ScRhPtIn (I-4m2)

The starting structure is a calculated one from the Alexandria database (agm005181924).

The geometry is from r2SCAN (our DFT code, 500 eV cutoff) under symmetry constraints. Single-point runs followed with the hybrid HSE06 (our DFT code). Values from PBEsol (our DFT code) and the machine-learned potential MACE-MPA-0 follow a separate relaxation.

Computing times, on virtual CPUs of a shared Intel Xeon server
Method | k-points | One run
r2SCAN (our DFT code) | 12×12×12 | 1.9 min on 2 CPUs
r2SCAN (VASP) | 12×12×12 | not given
PBEsol (our DFT code) | 12×12×12 | 1.9 min on 1 CPU
mBEEF (VASP) | 12×12×12 | not given
r2SCAN+D3(BJ)-ATM (our DFT code) | 12×12×12 | 1.7 min on 1 CPU
HSE06 (our DFT code) | 11×11×11 | 98 s on 8 CPUs
HSE12s (our DFT code) | 11×11×11 | 89 s on 8 CPUs
MACE-MPA-0 | n/a | under 1 s on 1 CPU
One run is the wall time to compute the 4-atom cell from scratch, at fixed geometry with those k-points, plus any analysis of its bands, orbitals and charges, which differs between methods.

The Fermi velocity is from interpolated bands, which at times puts it 10 to 20% too low. HSE06 tends to make a metal's bands too wide and its moments too large, so a GGA is often nearer to measurement. The density of states is a broadened average over interpolated bands, and can be 20% or more from the value at the Fermi level itself.

Property | r2SCAN | HSE06 | PBEsol | MACE-MPA-0
Formation energy (eV/atom) | −0.982 | n/a | −0.892 | −0.884
Volume per atom (Å³) | 16.82 | n/a | 16.49 | 17.25
Bulk modulus (GPa) | n/a | n/a | 168 | 155
Density of states at E_F (states/eV per atom) | 0.28 | 0.22 | 0.28 | n/a
Shear modulus (GPa) | n/a | n/a | 69 | 60
Debye temperature from elasticity (K) | n/a | n/a | 321 | 301
Highest phonon at Γ (cm⁻¹) | n/a | n/a | 257 | 223
Mean Fermi velocity (10⁵ m/s) | 7.4 | 9.1 | 7.1 | n/a

It has no band gap in r2SCAN. It has none in HSE06 or HSE12s either.

At 0 K, PBEsol finds no imaginary vibration at the zone centre.

The crystal is tetragonal (I-4m2). Its primitive cell in POSCAR format:
ScRhPtIn
1.0
-2.1541 2.1541 3.6244
2.1541 -2.1541 3.6244
2.1541 2.1541 -3.6244
Sc Rh In Pt
1 1 1 1
Direct
0 0 0
0.25 0.75 0.5
0.5 0.5 0
0.75 0.25 0.5